Crystal record: NaRbNbSe2 (P3m1)

NaRbNbSe2 was built from NaLiVO2 (P3m1; itself made from Li2VO2 by substitution) by replacing V by Nb, then replacing O by Se, then replacing Li by Rb.

How was it computed?
The geometry is from PBE (Quantum ESPRESSO, 45 Ry cutoff) under symmetry constraints. Values from the machine-learned potential PET-OMat-S follow a separate relaxation.

Computing times, on virtual CPUs of a shared server
Method | k-points | One run
PBE (Quantum ESPRESSO) | 11×11×4 | 2.6 min on 2 CPUs
PET-OMat-S | n/a | under 1 s on 1 CPU
One run is the wall time to compute the 5-atom cell from scratch, at fixed geometry with those k-points, plus any analysis of its bands, orbitals and charges, which differs between methods.

A machine-learned potential finds that this structure, once disturbed, distorts and gains at least 69 meV per atom. The density of states is a broadened average over interpolated bands, and can be 20% or more from the value at the Fermi level itself.

Where are the atoms?
{"space_group": "P3m1 (No. 156)", "abc_angstrom": [3.775, 3.775, 11.434], "angles": [90, 90, 120], "sites": [["Rb", "1c", 0.6667, 0.3333, 0.8426], ["Se", "1b", 0.3333, 0.6667, 0.6284], ["Se", "1c", 0.6667, 0.3333, 0.3559], ["Na", "1b", 0.3333, 0.6667, 0.1796], ["Nb", "1a", 0, 0, 0.4935]]}

What is known of its stability?
At 0 K, PET-OMat-S finds it unstable, with imaginary vibration in a supercell of 80 atoms (down to 177i cm⁻¹).

What does the calculation predict?
Property | PBE | PET-OMat-S
Formation energy (eV/atom) | −0.617 | −0.610
Volume per atom (Å³) | 28.23 | 28.59
Bulk modulus (GPa) | n/a | 22
Density of states at E_F (states/eV per atom) | 0.54 | n/a

It has no band gap in PBE, and the states at the Fermi level are mainly Nb d.